Relaxed structures: Hg

Films of Hg with (001) faces were cut to different thicknesses. Each has the bulk's composition, and bare surfaces. The in-plane lattice was held at the bulk's, and all atoms relaxed.

Hg (Im-3m), relaxed in PBE (Quantum ESPRESSO):
{"group": "Im-3m", "cell": {"a": 3.848}, "sites": [["Hg", "2a", 0, 0, 0]]}

Hg (Im-3m), relaxed in WC (GPAW):
{"group": "Im-3m", "cell": {"a": 3.653}, "sites": [["Hg", "2a", 0, 0, 0]]}

The (001) surface of Hg (Im-3m), 3.8 Å film, relaxed in PBE (Quantum ESPRESSO):
2
Lattice="3.8484 0 0 0 3.8484 0 0 0 14.8877" pbc="T T F"
Hg 1.924 0 6.362
Hg 0 1.924 8.526

The (001) surface of Hg (Im-3m), 3.8 Å film, relaxed in WC (GPAW):
2
Lattice="3.6529 0 0 0 3.6529 0 0 0 14.8877" pbc="T T F"
Hg 1.826 0 6.507
Hg 0 1.826 8.381

The (001) surface of Hg (Im-3m), 5.7 Å film, relaxed in PBE (Quantum ESPRESSO):
3
Lattice="3.8484 0 0 0 3.8484 0 0 0 16.7755" pbc="T T F"
Hg 1.924 0 6.173
Hg 0 1.924 8.388
Hg 1.924 0 10.602

The (001) surface of Hg (Im-3m), 5.7 Å film, relaxed in WC (GPAW):
3
Lattice="3.6529 0 0 0 3.6529 0 0 0 16.7755" pbc="T T F"
Hg 1.826 0 6.44
Hg 0 1.826 8.388
Hg 1.826 0 10.336

The (001) surface of Hg (Im-3m), 7.6 Å film, relaxed in PBE (Quantum ESPRESSO):
4
Lattice="3.8484 0 0 0 3.8484 0 0 0 18.6632" pbc="T T F"
Hg 1.924 0 5.997
Hg 0 1.924 8.217
Hg 1.924 0 10.446
Hg 0 1.924 12.667

The (001) surface of Hg (Im-3m), 7.6 Å film, relaxed in WC (GPAW):
4
Lattice="3.6529 0 0 0 3.6529 0 0 0 18.6632" pbc="T T F"
Hg 1.826 0 6.442
Hg 0 1.826 8.343
Hg 1.826 0 10.32
Hg 0 1.826 12.221

The (001) surface of Hg (Im-3m), 9.4 Å film, relaxed in PBE (Quantum ESPRESSO):
5
Lattice="3.8484 0 0 0 3.8484 0 0 0 20.551" pbc="T T F"
Hg 1.924 0 5.802
Hg 0 1.924 8.034
Hg 1.924 0 10.275
Hg 0 1.924 12.517
Hg 1.924 0 14.749
